Relaxed structures: LuCuCoP2

Films of LuCuCoP2 with (100) faces were cut to different thicknesses. Each has the bulk's composition, and bare surfaces. The in-plane lattice was held at the bulk's, and all atoms relaxed.

The (100) surface of LuCuCoP2 (I-4m2), 3.8 Å film, relaxed in r2SCAN (VASP):
10
Lattice="9.4813 0 0 0 3.8004 0 0 0 14.883" pbc="T T F"
P 1.161 1.9 4.89
Cu 2.339 0 4.976
Co 2.512 1.9 6.603
Lu 0.288 0 6.748
P 3.182 0 7.221
P 7.923 1.9 7.662
Lu 5.028 1.9 8.135
Co 7.253 0 8.28
Cu 7.08 1.9 9.907
P 5.902 0 9.993

The (100) surface of LuCuCoP2 (I-4m2), 3.8 Å film, relaxed in PBEsol (GPAW):
10
Lattice="9.4926 0 0 0 3.7715 0 0 0 14.883" pbc="T T F"
P 1.094 1.886 4.939
Cu 2.3 0 4.976
Co 2.526 1.886 6.595
Lu 0.332 0 6.828
P 3.241 0 7.197
P 7.988 1.886 7.686
Lu 5.078 1.886 8.055
Co 7.272 0 8.288
P 5.84 0 9.944
Cu 7.046 1.886 9.908

The (100) surface of LuCuCoP2 (I-4m2), 5.6 Å film, relaxed in r2SCAN (VASP):
15
Lattice="9.4813 0 0 0 3.8004 0 0 0 16.7661" pbc="T T F"
P 8.295 1.9 6.315
Cu 2.295 0 6.444
P 1.078 1.9 6.427
Lu 4.772 1.9 6.615
Co 7.259 0 6.691
Lu 0.04 0 8.383
P 3.45 0 8.383
P 5.899 0 8.383
Co 2.34 1.9 8.383
Cu 7.243 1.9 8.383
Co 7.259 0 10.075
Lu 4.772 1.9 10.151
Cu 2.295 0 10.322
P 1.078 1.9 10.339
P 8.295 1.9 10.451

The (100) surface of LuCuCoP2 (I-4m2), 5.6 Å film, relaxed in PBEsol (GPAW):
15
Lattice="9.4926 0 0 0 3.7715 0 0 0 16.7661" pbc="T T F"
P 8.299 1.886 6.303
P 1.072 1.886 6.438
Cu 2.296 0 6.461
Lu 4.791 1.886 6.636
Co 7.252 0 6.687
Lu 0.036 0 8.383
P 3.485 0 8.383
P 5.895 0 8.383
Co 2.343 1.886 8.383
Cu 7.269 1.886 8.383
Co 7.252 0 10.079
Lu 4.791 1.886 10.131
Cu 2.296 0 10.305
P 1.072 1.886 10.328
P 8.299 1.886 10.463

The (100) surface of LuCuCoP2 (I-4m2), 7.5 Å film, relaxed in r2SCAN (VASP):
20
Lattice="9.4813 0 0 0 3.8004 0 0 0 18.6491" pbc="T T F"
P 0.96 1.9 6.31
Cu 2.055 0 6.449
P 8.188 1.9 6.406
Lu 5.101 1.9 6.605
Co 7.195 0 6.784
P 3.608 0 8.096
Co 2.396 1.9 8.219
Lu 9.457 0 8.392
P 5.937 0 8.527
Cu 7.251 1.9 8.579
Cu 2.51 0 10.07
P 1.196 1.9 10.122
Lu 4.716 1.9 10.258
Co 7.136 0 10.43
P 8.348 1.9 10.553
Co 2.455 1.9 11.865
Lu 0.361 0 12.044
P 3.447 0 12.243
Cu 6.795 1.9 12.2
P 5.701 0 12.339

The (100) surface of LuCuCoP2 (I-4m2), 7.5 Å film, relaxed in PBEsol (GPAW):
20
Lattice="9.4926 0 0 0 3.7715 0 0 0 18.6491" pbc="T T F"
P 0.95 1.886 6.331
Cu 2.072 0 6.445
P 8.188 1.886 6.406
Lu 5.103 1.886 6.636
Co 7.196 0 6.795
P 3.626 0 8.098
Co 2.398 1.886 8.21
Lu 9.472 0 8.401
P 5.933 0 8.544
Cu 7.27 1.886 8.585
Cu 2.524 0 10.064
P 1.187 1.886 10.105
Lu 4.725 1.886 10.249
Co 7.144 0 10.439
P 8.372 1.886 10.551
Co 2.45 1.886 11.854
Lu 0.357 0 12.013
P 3.442 0 12.243
Cu 6.818 1.886 12.204
P 5.697 0 12.318
